Computed properties of Sc7GaN8 (P-6m2)

Sc7GaN8 was modelled from In7GaN8 (P3m1; itself made from InN by substitution) by replacing In by Sc.

Method
VASP relaxed the cell in PBEsol, with PBE PAW potentials (N, Sc_sv, Ga_d), a 520 eV cutoff, Gaussian smearing of 0.02 eV. That geometry also served for LAK (VASP). A copy was also relaxed with the machine-learned potential PET-OMAD-S.

Computing times, on virtual CPUs of a shared server
Method | k-points | Work | Runs | Total CPU time
PBEsol (VASP) | 8×8×1 or 9×9×1 | 5 cells of 16 atoms, relaxed | 39 | 74 min
LAK (VASP) | 8×8×1 or 9×9×1 | 5 cells of 16 atoms, fixed geometry | 13 | 3.6 h
PET-OMAD-S | n/a | 5 cells of 16 atoms, relaxed, some with phonons and elastic constants | 132 | 1.4 min
This crystal was computed as one of a series. A total includes any relaxation, mostly from another method's geometry, and further runs for band edges, spin states, other properties or references, whose cells and meshes can differ.

The cell's proportions changed by 34% as it relaxed.

Structure
Hexagonal, P-6m2 (No. 187), with a = 3.668 Å, c = 17.770 Å
N 2i (2/3, 1/3, 0.1228), 1a (0, 0, 0), 2i (2/3, 1/3, 0.3740), 2g (0, 0, 0.2482), 1b (0, 0, 1/2)
Ga 1e (2/3, 1/3, 0)
Sc 2g (0, 0, 0.1214), 2i (2/3, 1/3, 0.2480), 1f (2/3, 1/3, 1/2), 2g (0, 0, 0.3740)

Sc has 5 N at 2.12 to 2.25 Å; Ga has 5 N at 2.12 to 2.18 Å.

Stability
At 0 K, PET-OMAD-S finds no imaginary vibration in a supercell of 64 atoms.

Properties
Band gap (eV): PBEsol gives 0.73, LAK gives 1.44
Formation energy (eV/atom): PBEsol gives −1.727, PET-OMAD-S gives −1.741
Volume per atom (Å³): PBEsol gives 12.94, PET-OMAD-S gives 12.89
Bulk modulus (GPa): PET-OMAD-S gives 165
Harmonic-mean electron mass (m_e): PBEsol gives 0.484, LAK gives 0.582
Harmonic-mean hole mass (m_e): PBEsol gives 0.31, LAK gives 0.36

In PBEsol the gap is indirect; the valence edge is mainly N p; the conduction edge is mainly Sc d.